Relaxed structures: GaAlSb2

In GaAlSb2, a fraction x of the Al atoms was replaced by In. Every composition used one cell of 16 atoms with 4 of these sites, and the atoms and the lattice relaxed.

Ga2AlInSb4 (Pm), relaxed in PBE (VASP):
{"group": "Pm", "cell": {"a": 7.348, "b": 4.453, "c": 7.738, "beta": 90.01}, "sites": [["Al", "1b", 0.4993, 0.5, 0.8331], ["Ga", "1a", 0.9999, 0, 0.6699], ["Ga", "1b", 0.9993, 0.5, 0.1619], ["In", "1a", 0.5022, 0, 0.3356], ["Sb", "1a", 0.369, 0, 0.6797], ["Sb", "1a", 0.8905, 0, 0.3342], ["Sb", "1b", 0.3656, 0.5, 0.1537], ["Sb", "1b", 0.8703, 0.5, 0.832]]}
